Relaxed structures: Si2CGe

Films of Si2CGe with (11-20) faces were cut to different thicknesses. Each has the bulk's composition, and bare surfaces. Indices refer to the conventional cell of the ordered crystal (R3m). The in-plane lattice was held at the bulk's, and all atoms relaxed.

The (11-20) surface of Si2CGe (R3m), 5.1 Å film, relaxed in PBEsol (Quantum ESPRESSO):
24
Lattice="12.0574 0.001 0 -0.9549 5.7975 0 0 0 16.3949" pbc="T T F"
Ge 5.666 0.128 5.878
Ge 8.559 4.757 5.868
Si 9.877 2.846 6.627
C 2.407 1.229 6.696
C -0.374 2.759 6.806
Si 6.29 4.295 6.839
Si 0.625 1.204 6.882
Si 2.57 5.593 6.974
Si 6.682 0.518 8.197
Ge 8.959 1.259 8.197
Si 2.809 2.331 8.197
Ge 5.287 2.501 8.197
Si 0.176 3.926 8.197
C 2.054 4.156 8.197
Si 9.458 5.075 8.197
C -0.804 5.64 8.197
Si 2.57 5.593 9.421
Si 0.625 1.204 9.513
C -0.374 2.759 9.589
Si 6.29 4.295 9.556
C 2.407 1.229 9.698
Si 9.877 2.846 9.768
Ge 5.666 0.128 10.517
Ge 8.559 4.757 10.527

The (11-20) surface of Si2CGe (R3m), 6.8 Å film, relaxed in PBEsol (Quantum ESPRESSO):
32
Lattice="12.0574 0.001 0 -0.9549 5.7975 0 0 0 18.0923" pbc="T T F"
Ge 5.534 0.219 5.632
Ge 8.604 4.738 5.636
Si 6.184 4.392 6.451
Si 9.859 2.914 6.635
C 2.413 1.297 6.908
C -0.391 2.751 6.911
Si 2.558 5.64 7.016
Si 0.626 1.246 7.077
Si 6.659 0.574 7.943
Ge 5.422 2.708 8.014
Si 9.425 5.14 8.029
Ge 8.953 1.272 8.076
Si 2.975 2.509 8.175
Si 0.167 3.948 8.211
C 2.071 4.279 8.221
C -0.803 5.657 8.226
Si 0.644 1.05 9.881
C 2.548 1.381 9.871
C -0.325 2.758 9.866
Si 2.498 5.408 9.917
Ge 8.475 4.171 10.016
Si 9.903 2.241 10.063
Si 6.181 3.473 10.15
Ge 4.945 5.607 10.078
Si 0.148 4.144 11.016
Si 3.036 2.741 11.077
C 1.935 4.196 11.184
C -0.868 5.65 11.181
Si 10.336 0.016 11.458
Si 6.661 1.493 11.642
Ge 9.081 1.84 12.456
Ge 5.057 3.118 12.46

The (11-20) surface of Si2CGe (R3m), 8.5 Å film, relaxed in PBEsol (Quantum ESPRESSO):
40
Lattice="12.0574 0.001 0 -0.9549 5.7975 0 0 0 19.7898" pbc="T T F"
Ge 5.438 0.289 5.603
Ge 8.632 4.907 5.62
Si 6.172 4.505 6.378
Si 9.919 3.025 6.529
C 2.393 1.262 6.924
C -0.369 2.788 6.915
Si 0.618 1.256 7.105
Si 2.542 5.618 7.071
Ge 5.383 2.735 7.819
Si 6.69 0.664 7.866
Ge 9.006 1.339 7.925
Si 9.445 5.195 8.021
Si 2.943 2.444 8.247
Si 0.157 3.918 8.303
C 2.053 4.238 8.321
C -0.795 5.671 8.337
Si 0.634 1.034 9.895
C 2.566 1.414 9.895
Si 9.913 2.385 9.895
C -0.276 2.84 9.895
Si 6.125 3.577 9.895
Ge 8.416 4.209 9.895
Si 2.469 5.357 9.895
Ge 4.863 5.588 9.895
Si 2.943 2.444 11.543
Si 0.157 3.918 11.487
C 2.053 4.238 11.469
C -0.795 5.671 11.453
Si 9.445 5.195 11.769
Si 6.69 0.664 11.923
Ge 9.006 1.339 11.864
Ge 5.383 2.735 11.971
Si 0.618 1.256 12.684
Si 2.542 5.618 12.719
C 2.393 1.262 12.866
C -0.369 2.788 12.875
Si 9.919 3.025 13.26
Si 6.172 4.505 13.412
Ge 5.438 0.289 14.187
Ge 8.632 4.907 14.17
